Relaxed structures: CoGa2Se4

Biaxial strain was applied to CoGa2Se4 in the (001) plane. Positive strain is tensile. The atoms and the rest of the lattice relaxed, so that the only stress is the imposed one.

CoGa2Se4 (I-42m), spin-polarized, relaxed in HSE06:
{"group": "I-42m", "cell": {"a": 5.464, "c": 11.363}, "sites": [["Co", "2a", 0, 0, 0], ["Ga", "4d", 0, 0.5, 0.25], ["Se", "8i", 0.2374, 0.2374, 0.6205]]}

CoGa2Se4 (I-42m), spin-polarized, relaxed in r2SCAN+rVV10:
{"group": "I-42m", "cell": {"a": 5.414, "c": 11.126}, "sites": [["Co", "2a", 0, 0, 0], ["Ga", "4d", 0, 0.5, 0.25], ["Se", "8i", 0.237, 0.237, 0.6171]]}

CoGa2Se4 (I-42m), spin-polarized, relaxed in HISS:
{"group": "I-42m", "cell": {"a": 5.431, "c": 11.332}, "sites": [["Co", "2a", 0, 0, 0], ["Ga", "4d", 0, 0.5, 0.25], ["Se", "8i", 0.2365, 0.2365, 0.6216]]}

CoGa2Se4 (I-42m), -1.5% biaxial strain in the (001) plane, spin-polarized, relaxed in HSE06:
{"group": "I-42m", "cell": {"a": 5.384, "c": 11.514}, "sites": [["Co", "2a", 0, 0, 0], ["Ga", "4d", 0, 0.5, 0.25], ["Se", "8i", 0.2359, 0.2359, 0.6206]]}

CoGa2Se4 (I-42m), -1.5% biaxial strain in the (001) plane, spin-polarized, relaxed in PBEsol:
{"group": "I-42m", "cell": {"a": 5.314, "c": 11.119}, "sites": [["Co", "2a", 0, 0, 0], ["Ga", "4d", 0, 0.5, 0.25], ["Se", "8i", 0.2372, 0.2372, 0.6132]]}

CoGa2Se4 (I-42m), -1.5% biaxial strain in the (001) plane, spin-polarized, relaxed in r2SCAN:
{"group": "I-42m", "cell": {"a": 5.364, "c": 11.386}, "sites": [["Co", "2a", 0, 0, 0], ["Ga", "4d", 0, 0.5, 0.25], ["Se", "8i", 0.2378, 0.2378, 0.6186]]}

CoGa2Se4 (I-42m), -1.5% biaxial strain in the (001) plane, spin-polarized, relaxed in r2SCAN+rVV10:
{"group": "I-42m", "cell": {"a": 5.333, "c": 11.29}, "sites": [["Co", "2a", 0, 0, 0], ["Ga", "4d", 0, 0.5, 0.25], ["Se", "8i", 0.2356, 0.2356, 0.6173]]}

CoGa2Se4 (I-42m), -1.5% biaxial strain in the (001) plane, spin-polarized, relaxed in HISS:
{"group": "I-42m", "cell": {"a": 5.349, "c": 11.488}, "sites": [["Co", "2a", 0, 0, 0], ["Ga", "4d", 0, 0.5, 0.25], ["Se", "8i", 0.2351, 0.2351, 0.6217]]}

CoGa2Se4 (I-42m), -0.75% biaxial strain in the (001) plane, spin-polarized, relaxed in HSE06:
{"group": "I-42m", "cell": {"a": 5.425, "c": 11.438}, "sites": [["Co", "2a", 0, 0, 0], ["Ga", "4d", 0, 0.5, 0.25], ["Se", "8i", 0.2366, 0.2366, 0.6205]]}

CoGa2Se4 (I-42m), -0.75% biaxial strain in the (001) plane, spin-polarized, relaxed in PBEsol:
{"group": "I-42m", "cell": {"a": 5.354, "c": 11.042}, "sites": [["Co", "2a", 0, 0, 0], ["Ga", "4d", 0, 0.5, 0.25], ["Se", "8i", 0.2382, 0.2382, 0.6131]]}

CoGa2Se4 (I-42m), -0.75% biaxial strain in the (001) plane, spin-polarized, relaxed in r2SCAN:
{"group": "I-42m", "cell": {"a": 5.405, "c": 11.308}, "sites": [["Co", "2a", 0, 0, 0], ["Ga", "4d", 0, 0.5, 0.25], ["Se", "8i", 0.2386, 0.2386, 0.6185]]}

CoGa2Se4 (I-42m), -0.75% biaxial strain in the (001) plane, spin-polarized, relaxed in r2SCAN+rVV10:
{"group": "I-42m", "cell": {"a": 5.373, "c": 11.209}, "sites": [["Co", "2a", 0, 0, 0], ["Ga", "4d", 0, 0.5, 0.25], ["Se", "8i", 0.2363, 0.2363, 0.6172]]}

CoGa2Se4 (I-42m), -0.75% biaxial strain in the (001) plane, spin-polarized, relaxed in HISS:
{"group": "I-42m", "cell": {"a": 5.39, "c": 11.411}, "sites": [["Co", "2a", 0, 0, 0], ["Ga", "4d", 0, 0.5, 0.25], ["Se", "8i", 0.2358, 0.2358, 0.6217]]}

CoGa2Se4 (I-42m), +0.75% biaxial strain in the (001) plane, spin-polarized, relaxed in HSE06:
{"group": "I-42m", "cell": {"a": 5.507, "c": 11.283}, "sites": [["Co", "2a", 0, 0, 0], ["Ga", "4d", 0, 0.5, 0.25], ["Se", "8i", 0.2382, 0.2382, 0.6204]]}

CoGa2Se4 (I-42m), +0.75% biaxial strain in the (001) plane, spin-polarized, relaxed in PBEsol:
{"group": "I-42m", "cell": {"a": 5.435, "c": 10.885}, "sites": [["Co", "2a", 0, 0, 0], ["Ga", "4d", 0, 0.5, 0.25], ["Se", "8i", 0.2402, 0.2402, 0.6128]]}

CoGa2Se4 (I-42m), +0.75% biaxial strain in the (001) plane, spin-polarized, relaxed in r2SCAN:
{"group": "I-42m", "cell": {"a": 5.487, "c": 11.148}, "sites": [["Co", "2a", 0, 0, 0], ["Ga", "4d", 0, 0.5, 0.25], ["Se", "8i", 0.2402, 0.2402, 0.6183]]}

CoGa2Se4 (I-42m), +0.75% biaxial strain in the (001) plane, spin-polarized, relaxed in r2SCAN+rVV10:
{"group": "I-42m", "cell": {"a": 5.455, "c": 11.044}, "sites": [["Co", "2a", 0, 0, 0], ["Ga", "4d", 0, 0.5, 0.25], ["Se", "8i", 0.2378, 0.2378, 0.6169]]}

CoGa2Se4 (I-42m), +0.75% biaxial strain in the (001) plane, spin-polarized, relaxed in HISS:
{"group": "I-42m", "cell": {"a": 5.471, "c": 11.255}, "sites": [["Co", "2a", 0, 0, 0], ["Ga", "4d", 0, 0.5, 0.25], ["Se", "8i", 0.2373, 0.2373, 0.6216]]}

CoGa2Se4 (I-42m), +1.5% biaxial strain in the (001) plane, spin-polarized, relaxed in HSE06:
{"group": "I-42m", "cell": {"a": 5.548, "c": 11.204}, "sites": [["Co", "2a", 0, 0, 0], ["Ga", "4d", 0, 0.5, 0.25], ["Se", "8i", 0.2391, 0.2391, 0.6203]]}

CoGa2Se4 (I-42m), +1.5% biaxial strain in the (001) plane, spin-polarized, relaxed in PBEsol:
{"group": "I-42m", "cell": {"a": 5.476, "c": 10.805}, "sites": [["Co", "2a", 0, 0, 0], ["Ga", "4d", 0, 0.5, 0.25], ["Se", "8i", 0.2412, 0.2412, 0.6127]]}

CoGa2Se4 (I-42m), +1.5% biaxial strain in the (001) plane, spin-polarized, relaxed in r2SCAN:
{"group": "I-42m", "cell": {"a": 5.527, "c": 11.067}, "sites": [["Co", "2a", 0, 0, 0], ["Ga", "4d", 0, 0.5, 0.25], ["Se", "8i", 0.241, 0.241, 0.6181]]}

CoGa2Se4 (I-42m), +1.5% biaxial strain in the (001) plane, spin-polarized, relaxed in r2SCAN+rVV10:
{"group": "I-42m", "cell": {"a": 5.495, "c": 10.96}, "sites": [["Co", "2a", 0, 0, 0], ["Ga", "4d", 0, 0.5, 0.25], ["Se", "8i", 0.2386, 0.2386, 0.6168]]}

CoGa2Se4 (I-42m), +1.5% biaxial strain in the (001) plane, spin-polarized, relaxed in HISS:
{"group": "I-42m", "cell": {"a": 5.512, "c": 11.176}, "sites": [["Co", "2a", 0, 0, 0], ["Ga", "4d", 0, 0.5, 0.25], ["Se", "8i", 0.2381, 0.2381, 0.6215]]}

CoGa2Se4 (I-42m), +1.5% biaxial strain in the (001) plane, other dimensions held, spin-polarized, relaxed in HSE06:
{"group": "I-42m", "cell": {"a": 5.548, "c": 11.366}, "sites": [["Co", "2a", 0, 0, 0], ["Ga", "4d", 0, 0.5, 0.25], ["Se", "8i", 0.2405, 0.2405, 0.6215]]}

CoGa2Se4 (I-42m), +1.5% biaxial strain in the (001) plane, other dimensions held, spin-polarized, relaxed in PBEsol:
{"group": "I-42m", "cell": {"a": 5.476, "c": 10.964}, "sites": [["Co", "2a", 0, 0, 0], ["Ga", "4d", 0, 0.5, 0.25], ["Se", "8i", 0.2427, 0.2427, 0.614]]}

CoGa2Se4 (I-42m), +1.5% biaxial strain in the (001) plane, other dimensions held, spin-polarized, relaxed in r2SCAN:
{"group": "I-42m", "cell": {"a": 5.527, "c": 11.229}, "sites": [["Co", "2a", 0, 0, 0], ["Ga", "4d", 0, 0.5, 0.25], ["Se", "8i", 0.2424, 0.2424, 0.6193]]}

CoGa2Se4 (I-42m), +1.5% biaxial strain in the (001) plane, other dimensions held, spin-polarized, relaxed in r2SCAN+rVV10:
{"group": "I-42m", "cell": {"a": 5.495, "c": 11.127}, "sites": [["Co", "2a", 0, 0, 0], ["Ga", "4d", 0, 0.5, 0.25], ["Se", "8i", 0.24, 0.24, 0.618]]}

CoGa2Se4 (I-42m), +1.5% biaxial strain in the (001) plane, other dimensions held, spin-polarized, relaxed in HISS:
{"group": "I-42m", "cell": {"a": 5.512, "c": 11.334}, "sites": [["Co", "2a", 0, 0, 0], ["Ga", "4d", 0, 0.5, 0.25], ["Se", "8i", 0.2394, 0.2394, 0.6227]]}
